Relaxed structures: Li2BeSi

In Li2BeSi, every Be atom was replaced by Ca or Zn. Each began in the structure of Li2BeSi, and the atoms and the lattice relaxed within its symmetry.

Li2BeSi (F-43m), relaxed in LDA (ABINIT):
{"group": "F-43m", "cell": {"a": 5.621}, "sites": [["Be", "4b", 0, 0, 0.5], ["Li", "4a", 0, 0, 0], ["Li", "4c", 0.25, 0.25, 0.25], ["Si", "4d", 0.25, 0.25, 0.75]]}

Li2BeSi (F-43m), relaxed in SCAN (GPAW):
{"group": "F-43m", "cell": {"a": 5.743}, "sites": [["Be", "4b", 0, 0, 0.5], ["Li", "4a", 0, 0, 0], ["Li", "4c", 0.25, 0.25, 0.25], ["Si", "4d", 0.25, 0.25, 0.75]]}

Li2CaSi (F-43m), unstable to distortion according to a learned potential, relaxed in PBEsol (VASP):
{"group": "F-43m", "cell": {"a": 6.759}, "sites": [["Ca", "4b", 0, 0, 0.5], ["Li", "4a", 0, 0, 0], ["Li", "4c", 0.25, 0.25, 0.25], ["Si", "4d", 0.25, 0.25, 0.75]]}

Li2CaSi (F-43m), unstable to distortion according to a learned potential, relaxed in LDA (ABINIT):
{"group": "F-43m", "cell": {"a": 6.653}, "sites": [["Ca", "4b", 0, 0, 0.5], ["Li", "4a", 0, 0, 0], ["Li", "4c", 0.25, 0.25, 0.25], ["Si", "4d", 0.25, 0.25, 0.75]]}

Li2CaSi (F-43m), unstable to distortion according to a learned potential, relaxed in SCAN (GPAW):
{"group": "F-43m", "cell": {"a": 6.825}, "sites": [["Ca", "4b", 0, 0, 0.5], ["Li", "4a", 0, 0, 0], ["Li", "4c", 0.25, 0.25, 0.25], ["Si", "4d", 0.25, 0.25, 0.75]]}

Li2ZnSi (F-43m), relaxed in LDA (ABINIT):
{"group": "F-43m", "cell": {"a": 5.882}, "sites": [["Li", "4a", 0, 0, 0], ["Li", "4c", 0.25, 0.25, 0.25], ["Si", "4d", 0.25, 0.25, 0.75], ["Zn", "4b", 0, 0, 0.5]]}

Li2ZnSi (F-43m), relaxed in SCAN (GPAW):
{"group": "F-43m", "cell": {"a": 5.992}, "sites": [["Li", "4a", 0, 0, 0], ["Li", "4c", 0.25, 0.25, 0.25], ["Si", "4d", 0.25, 0.25, 0.75], ["Zn", "4b", 0, 0, 0.5]]}
